Relaxed structures: W4Se7S

The amount of Sb in a sheet of W4Se7S was varied, by putting it in place of one W atom (next to 6 Se) in cells of 36 and 12 atoms. In each cell the atoms and the in-plane lattice relaxed.

A sheet of W4Se7S, relaxed in PBEsol (VASP):
12
Lattice="6.5106 0 0 -3.2553 5.6383 0 0 0 16.4028" pbc="T T F"
Se 4.883 0.938 6.506
Se 0.002 3.76 6.506
Se 3.254 3.76 6.506
S 1.628 0.94 6.676
W 0.016 0.009 8.189
W 3.239 0.009 8.189
W -1.628 2.819 8.188
W 1.628 2.801 8.189
Se 1.628 0.94 9.899
Se 4.883 0.937 9.864
Se 0.002 3.76 9.864
Se 3.253 3.76 9.864

A sheet of W4Se7S, relaxed in PBE (Quantum ESPRESSO):
12
Lattice="6.6005 0 0 -3.3002 5.7162 0 0 0 16.4028" pbc="T T F"
Se 4.95 0.951 6.5
Se 0.002 3.812 6.5
Se 3.298 3.812 6.5
S 1.65 0.953 6.672
W 0.017 0.01 8.189
W 3.283 0.01 8.189
W 1.65 2.838 8.189
W -1.65 2.858 8.187
Se 1.65 0.953 9.906
Se 4.95 0.95 9.868
Se 0.002 3.812 9.868
Se 3.298 3.812 9.868

Sb substituting for W (next to 6 Se) in a sheet of W4Se7S, 8.33% Sb, spin-polarized, relaxed in PBEsol (VASP):
36
Lattice="-9.9445 5.7415 0 0 -11.4829 0 0 0 16.4028" pbc="T T F"
Se -6.696 -7.613 6.503
Se -3.496 -7.551 6.524
Se -5.042 -4.748 6.503
Se -3.312 -1.993 6.503
Se -0.003 -1.993 6.503
Se -6.563 -1.872 6.503
Se -9.764 -1.809 6.524
Se -1.657 0.748 6.524
Se -8.217 0.994 6.503
S -8.305 -4.774 6.71
S -1.657 -4.806 6.71
S -4.954 0.967 6.71
Sb -1.657 -8.612 8.158
W -6.676 -5.715 8.195
W -3.386 -5.63 8.188
W -8.155 -2.864 8.188
W -4.972 -2.871 8.191
W -1.657 -2.925 8.195
W -3.375 -0.117 8.188
W -6.583 0.027 8.195
W -9.873 0.111 8.188
W -8.287 2.871 8.191
W -5.104 2.877 8.188
W -9.884 5.624 8.188
Se -3.484 -7.557 9.828
Se -9.775 -1.816 9.828
Se -1.657 0.761 9.828
Se -8.314 -4.769 9.873
Se -1.657 -4.816 9.873
Se -5.035 -4.749 9.873
Se -3.314 -1.985 9.873
Se 0 -1.985 9.873
Se -6.568 -1.878 9.873
Se -8.225 0.992 9.873
Se -4.945 0.973 9.873
Se -6.691 3.864 9.873

Sb substituting for W (next to 6 Se) in a sheet of W4Se7S, 8.33% Sb, spin-polarized, relaxed in PBE (CP2K) (doubtful):
36
Lattice="-10.1234 5.8447 0 0 -11.6895 0 0 0 16.4028" pbc="T T F"
Se -6.829 -7.74 6.503
Se -3.583 -7.673 6.51
Se -5.147 -4.828 6.503
Se -3.369 -2.044 6.503
Se -0.006 -2.044 6.503
Se -6.669 -1.895 6.503
Se -9.915 -1.828 6.51
Se -1.687 0.733 6.51
Se -8.35 1.017 6.503
S -8.47 -4.851 6.714
S -1.687 -4.91 6.714
S -5.028 0.994 6.714
Sb -1.687 -8.767 8.145
W -6.821 -5.803 8.197
W -3.462 -5.739 8.188
W -1.687 -3.006 8.197
W -8.301 -2.899 8.188
W -5.062 -2.922 8.19
W -3.422 -0.129 8.188
W -6.677 0.042 8.197
W -10.036 0.105 8.188
W -8.436 2.922 8.19
W -5.197 2.946 8.188
W -10.076 5.716 8.188
Se -3.569 -7.681 9.835
Se -9.929 -1.836 9.835
Se -1.687 0.75 9.835
Se -6.824 -7.747 9.873
Se -1.687 -4.92 9.882
Se -8.479 -4.846 9.882
Se -5.139 -4.828 9.873
Se -3.372 -2.037 9.873
Se -0.002 -2.037 9.873
Se -6.673 -1.902 9.873
Se -8.358 1.016 9.873
Se -5.019 0.999 9.882

Sb substituting for W (next to 6 Se) in a sheet of W4Se7S, 25% Sb, spin-polarized, relaxed in PBEsol (VASP):
12
Lattice="6.875 0 0 -3.4375 5.9539 0 0 0 16.4028" pbc="T T F"
Se 5.156 0.853 6.521
Se 0.121 4.039 6.521
Se 3.317 4.039 6.521
S 1.719 0.992 6.769
W 0.001 0.001 8.193
W 3.436 0.001 8.193
Sb -1.719 2.977 8.164
W 1.719 2.975 8.193
Se 5.156 0.864 9.843
Se 1.719 0.992 9.833
Se 0.111 4.034 9.843
Se 3.326 4.034 9.843

Sb substituting for W (next to 6 Se) in a sheet of W4Se7S, 25% Sb, spin-polarized, relaxed in PBE (Quantum ESPRESSO):
12
Lattice="6.9779 0 0 -3.4889 6.043 0 0 0 16.4028" pbc="T T F"
Se 5.233 0.862 6.513
Se 0.126 4.101 6.513
Se 3.363 4.101 6.513
S 1.744 1.007 6.768
Sb -1.744 3.022 8.161
W 1.744 3.026 8.193
W 0.004 6.041 8.193
W 3.485 6.041 8.193
Se 1.744 1.007 9.839
Se 5.233 0.872 9.85
Se 0.117 4.096 9.85
Se 3.371 4.096 9.85

Sb substituting for W (next to 6 Se) in a sheet of W4Se7S, 25% Sb, spin-polarized, relaxed in LAK (VASP):
12
Lattice="7.0263 0 0 -3.5132 6.085 0 0 0 16.4028" pbc="T T F"
Se 5.27 0.881 6.529
Se 0.115 4.123 6.529
Se 3.398 4.123 6.529
S 1.757 1.014 6.79
Sb -1.757 3.042 8.159
W 1.757 3.065 8.194
W 0.02 6.074 8.194
W 3.493 6.074 8.194
Se 5.27 0.887 9.835
Se 1.757 1.014 9.815
Se 0.11 4.12 9.835
Se 3.403 4.12 9.835
